Relaxed structures: Hf5Mn4Ru

Films of Hf5Mn4Ru with (110) faces were cut to different thicknesses. Each has the bulk's composition, and bare surfaces. The in-plane lattice was held at the bulk's, and all atoms relaxed.

Hf5Mn4Ru (P4/mmm), spin-polarized, relaxed in r2SCAN:
{"group": "P4/mmm", "cell": {"a": 3.218, "c": 17.044}, "sites": [["Hf", "1a", 0, 0, 0], ["Hf", "2g", 0, 0, 0.2037], ["Hf", "2g", 0, 0, 0.4051], ["Mn", "2h", 0.5, 0.5, 0.1016], ["Mn", "2h", 0.5, 0.5, 0.3056], ["Ru", "1d", 0.5, 0.5, 0.5]]}

Hf5Mn4Ru (P4/mmm), spin-polarized, relaxed in PBEsol:
{"group": "P4/mmm", "cell": {"a": 3.141, "c": 15.724}, "sites": [["Hf", "1a", 0, 0, 0], ["Hf", "2g", 0, 0, 0.1986], ["Hf", "2g", 0, 0, 0.396], ["Mn", "2h", 0.5, 0.5, 0.0985], ["Mn", "2h", 0.5, 0.5, 0.2971], ["Ru", "1d", 0.5, 0.5, 0.5]]}

The (110) surface of Hf5Mn4Ru (P4/mmm), 4.4 Å film, spin-polarized, relaxed in r2SCAN:
20
Lattice="16.6207 0 0 0 4.5111 0 0 0 15.2212" pbc="T T F"
Hf 0 2.256 6.289
Hf 6.781 2.256 6.444
Hf 9.84 2.256 6.444
Hf 3.268 2.256 6.486
Hf 13.352 2.256 6.486
Ru 8.31 0 6.625
Mn 1.564 0 6.761
Mn 5.033 0 6.766
Mn 11.588 0 6.766
Mn 15.056 0 6.761
Mn 1.564 2.256 8.461
Mn 5.033 2.256 8.456
Mn 11.588 2.256 8.456
Mn 15.056 2.256 8.461
Ru 8.31 2.256 8.596
Hf 3.268 0 8.735
Hf 13.352 0 8.735
Hf 6.781 0 8.777
Hf 9.84 0 8.777
Hf 0 0 8.932

The (110) surface of Hf5Mn4Ru (P4/mmm), 4.4 Å film, spin-polarized, relaxed in PBEsol:
20
Lattice="15.7238 0 0 0 4.4421 0 0 0 15.2212" pbc="T T F"
Hf 0 2.221 6.438
Hf 3.123 2.221 6.42
Hf 6.328 2.221 6.427
Hf 9.396 2.221 6.427
Hf 12.601 2.221 6.42
Ru 7.862 0 6.638
Mn 1.577 0 6.8
Mn 4.692 0 6.825
Mn 11.032 0 6.825
Mn 14.147 0 6.8
Mn 1.577 2.221 8.422
Mn 4.692 2.221 8.397
Mn 11.032 2.221 8.397
Mn 14.147 2.221 8.422
Ru 7.862 2.221 8.584
Hf 0 0 8.784
Hf 3.123 0 8.802
Hf 6.328 0 8.794
Hf 9.396 0 8.794
Hf 12.601 0 8.802

The (110) surface of Hf5Mn4Ru (P4/mmm), 6.7 Å film, spin-polarized, relaxed in r2SCAN:
30
Lattice="16.6207 0 0 0 4.5111 0 0 0 17.4423" pbc="T T F"
Hf 6.764 2.256 6.411
Hf 9.857 2.256 6.411
Hf 0 2.256 6.456
Hf 3.32 2.256 6.454
Hf 13.301 2.256 6.454
Mn 1.669 0 6.581
Mn 5.032 0 6.57
Ru 8.31 0 6.579
Mn 11.589 0 6.57
Mn 14.952 0 6.581
Hf 0 0 8.721
Hf 3.347 0 8.721
Hf 6.728 0 8.721
Hf 9.892 0 8.721
Hf 13.274 0 8.721
Mn 1.684 2.256 8.721
Mn 5.046 2.256 8.721
Ru 8.31 2.256 8.721
Mn 11.575 2.256 8.721
Mn 14.936 2.256 8.721
Mn 1.669 0 10.861
Mn 5.032 0 10.873
Ru 8.31 0 10.863
Mn 11.589 0 10.873
Mn 14.952 0 10.861
Hf 0 2.256 10.986
Hf 3.32 2.256 10.988
Hf 6.764 2.256 11.031
Hf 9.857 2.256 11.031
Hf 13.301 2.256 10.988

The (110) surface of Hf5Mn4Ru (P4/mmm), 6.7 Å film, spin-polarized, relaxed in PBEsol:
30
Lattice="15.7238 0 0 0 4.4421 0 0 0 17.4423" pbc="T T F"
Hf 6.289 2.221 6.44
Hf 9.435 2.221 6.44
Hf 0 2.221 6.489
Hf 3.131 2.221 6.478
Hf 12.593 2.221 6.478
Mn 4.662 0 6.617
Ru 7.862 0 6.59
Mn 11.062 0 6.617
Mn 1.578 0 6.651
Mn 14.146 0 6.651
Hf 0 0 8.721
Hf 3.13 0 8.721
Hf 6.271 0 8.721
Hf 9.453 0 8.721
Hf 12.594 0 8.721
Mn 1.572 2.221 8.721
Mn 4.69 2.221 8.721
Ru 7.862 2.221 8.721
Mn 11.034 2.221 8.721
Mn 14.152 2.221 8.721
Mn 1.578 0 10.792
Mn 4.662 0 10.825
Mn 11.062 0 10.825
Mn 14.146 0 10.792
Ru 7.862 0 10.852
Hf 0 2.221 10.953
Hf 3.131 2.221 10.964
Hf 6.289 2.221 11.002
Hf 9.435 2.221 11.002
Hf 12.593 2.221 10.964

The (110) surface of Hf5Mn4Ru (P4/mmm), 8.9 Å film, spin-polarized, relaxed in r2SCAN:
40
Lattice="16.6207 0 0 0 4.5111 0 0 0 19.6635" pbc="T T F"
Hf 0 2.256 6.207
Hf 3.324 2.256 6.266
Hf 6.781 2.256 6.34
Hf 9.839 2.256 6.34
Hf 13.297 2.256 6.266
Mn 1.669 0 6.579
Mn 5.013 0 6.581
Ru 8.31 0 6.566
Mn 11.607 0 6.581
Mn 14.952 0 6.579
Mn 1.653 2.256 8.36
Mn 5.005 2.256 8.419
Mn 11.616 2.256 8.419
Mn 14.968 2.256 8.36
Hf 0 0 8.732
Hf 3.323 0 8.732
Hf 6.691 0 8.694
Hf 9.93 0 8.694
Hf 13.298 0 8.732
Ru 8.31 2.256 8.678
Hf 0 2.256 10.932
Hf 3.323 2.256 10.931
Hf 13.298 2.256 10.931
Ru 8.31 0 10.985
Hf 6.691 2.256 10.97
Hf 9.93 2.256 10.97
Mn 5.005 0 11.245
Mn 11.616 0 11.245
Mn 1.653 0 11.304
Mn 14.968 0 11.304
Mn 1.669 2.256 13.084
Mn 5.013 2.256 13.083
Ru 8.31 2.256 13.098
Mn 11.607 2.256 13.083
Mn 14.952 2.256 13.084
Hf 6.781 0 13.323
Hf 9.839 0 13.323
Hf 3.324 0 13.398
Hf 13.297 0 13.398
Hf 0 0 13.457

The (110) surface of Hf5Mn4Ru (P4/mmm), 8.9 Å film, spin-polarized, relaxed in PBEsol:
40
Lattice="15.7238 0 0 0 4.4421 0 0 0 19.6635" pbc="T T F"
Hf 6.293 2.221 6.422
Hf 9.431 2.221 6.422
Hf 0 2.221 6.468
Hf 3.132 2.221 6.48
Hf 12.592 2.221 6.48
Mn 4.659 0 6.642
Ru 7.862 0 6.591
Mn 11.065 0 6.642
Mn 1.588 0 6.688
Mn 14.136 0 6.688
Mn 1.561 2.221 8.596
Mn 4.699 2.221 8.618
Mn 11.025 2.221 8.618
Mn 14.163 2.221 8.596
Hf 6.256 0 8.723
Hf 9.468 0 8.723
Ru 7.862 2.221 8.682
Hf 0 0 8.765
Hf 3.137 0 8.777
Hf 12.586 0 8.777
Hf 0 2.221 10.899
Hf 3.137 2.221 10.886
Hf 6.256 2.221 10.94
Hf 9.468 2.221 10.94
Hf 12.586 2.221 10.886
Mn 4.699 0 11.045
Ru 7.862 0 10.982
Mn 11.025 0 11.045
Mn 1.561 0 11.067
Mn 14.163 0 11.067
Mn 1.588 2.221 12.976
Mn 4.659 2.221 13.021
Mn 11.065 2.221 13.021
Mn 14.136 2.221 12.976
Ru 7.862 2.221 13.073
Hf 0 0 13.195
Hf 3.132 0 13.184
Hf 6.293 0 13.241
Hf 9.431 0 13.241
Hf 12.592 0 13.184
